Relaxed structures: Hf2Mo2CN3

In Hf2Mo2CN3, every Mo atom was replaced by Zr or W. Each began in the structure of Hf2Mo2CN3, and the atoms and the lattice relaxed within its symmetry.

Hf2Zr2CN3 (P-6m2), held on the lattice of Hf2Mo2CN3, relaxed in PBEsol (VASP):
{"group": "P-6m2", "cell": {"a": 2.973, "c": 11.364}, "sites": [["C", "1a", 0, 0, 0], ["Hf", "2i", "2/3", "1/3", 0.376], ["N", "1b", 0, 0, 0.5], ["N", "2h", "1/3", "2/3", 0.2585], ["Zr", "2i", "2/3", "1/3", 0.1252]]}
